Relaxed structures: ScAl3N4

In ScAl3N4, one Al atom in 12 (site 1 of 3) was replaced by Si, Cd or Pb. All runs used one cell of 32 atoms, in which the atoms and the lattice relaxed.

Si substituting for Al (site 1 of 3) in ScAl3N4 (P3m1), 1 in 12, spin-polarized, relaxed in PBEsol (Quantum ESPRESSO):
{"group": "P3m1", "cell": {"a": 6.357, "c": 10.312}, "sites": [["Al", "1a", 0, 0, 0.5097], ["Al", "1c", "2/3", "1/3", 0.749], ["Al", "3d", 0.0011, 0.5005, 0.5121], ["Al", "3d", 0.1655, 0.331, 0.7472], ["Al", "3d", 0.5028, 0.0055, 0.9919], ["N", "1a", 0, 0, 0.1558], ["N", "1a", 0, 0, 0.6956], ["N", "1c", "2/3", "1/3", 0.462], ["N", "1c", "2/3", "1/3", 0.9343], ["N", "3d", 0.0008, 0.5004, 0.1718], ["N", "3d", 0.0012, 0.5006, 0.6996], ["N", "3d", 0.1582, 0.3164, 0.9358], ["N", "3d", 0.1669, 0.3338, 0.4586], ["Sc", "1c", "2/3", "1/3", 0.252], ["Sc", "3d", 0.1651, 0.3302, 0.2471], ["Si", "1a", 0, 0, 0.9894]]}

Cd substituting for Al (site 1 of 3) in ScAl3N4 (P3m1), 1 in 12, spin-polarized, relaxed in PBEsol (Quantum ESPRESSO):
{"group": "P3m1", "cell": {"a": 6.44, "c": 10.403}, "sites": [["Al", "1a", 0, 0, 0.509], ["Al", "1c", "2/3", "1/3", 0.7493], ["Al", "3d", 0.168, 0.336, 0.7439], ["Al", "3d", 0.5004, 0.0008, 0.9897], ["Al", "3d", 0.5012, 0.0023, 0.5111], ["Cd", "1a", 0, 0, 0.0001], ["N", "1a", 0, 0, 0.2082], ["N", "1a", 0, 0, 0.6948], ["N", "1c", "2/3", "1/3", 0.4516], ["N", "1c", "2/3", "1/3", 0.935], ["N", "3d", 0.0009, 0.5005, 0.1717], ["N", "3d", 0.1681, 0.3362, 0.4593], ["N", "3d", 0.1832, 0.3663, 0.9258], ["N", "3d", 0.5018, 0.0037, 0.6932], ["Sc", "1c", "2/3", "1/3", 0.2441], ["Sc", "3d", 0.1704, 0.3408, 0.2545]]}

Pb substituting for Al (site 1 of 3) in ScAl3N4 (P3m1), 1 in 12, spin-polarized, relaxed in PBEsol (Quantum ESPRESSO):
{"group": "P3m1", "cell": {"a": 6.475, "c": 10.411}, "sites": [["Al", "1a", 0, 0, 0.5075], ["Al", "1c", "2/3", "1/3", 0.7497], ["Al", "3d", 0.0029, 0.5015, 0.9874], ["Al", "3d", 0.1688, 0.3377, 0.7411], ["Al", "3d", 0.5018, 0.0037, 0.5113], ["N", "1a", 0, 0, 0.226], ["N", "1a", 0, 0, 0.6948], ["N", "1c", "2/3", "1/3", 0.4491], ["N", "1c", "2/3", "1/3", 0.9358], ["N", "3d", 0.0031, 0.5016, 0.1707], ["N", "3d", 0.1692, 0.3384, 0.4617], ["N", "3d", 0.1846, 0.3693, 0.9233], ["N", "3d", 0.5027, 0.0055, 0.6929], ["Pb", "1a", 0, 0, 0.9989], ["Sc", "1c", "2/3", "1/3", 0.24], ["Sc", "3d", 0.1722, 0.3443, 0.2576]]}
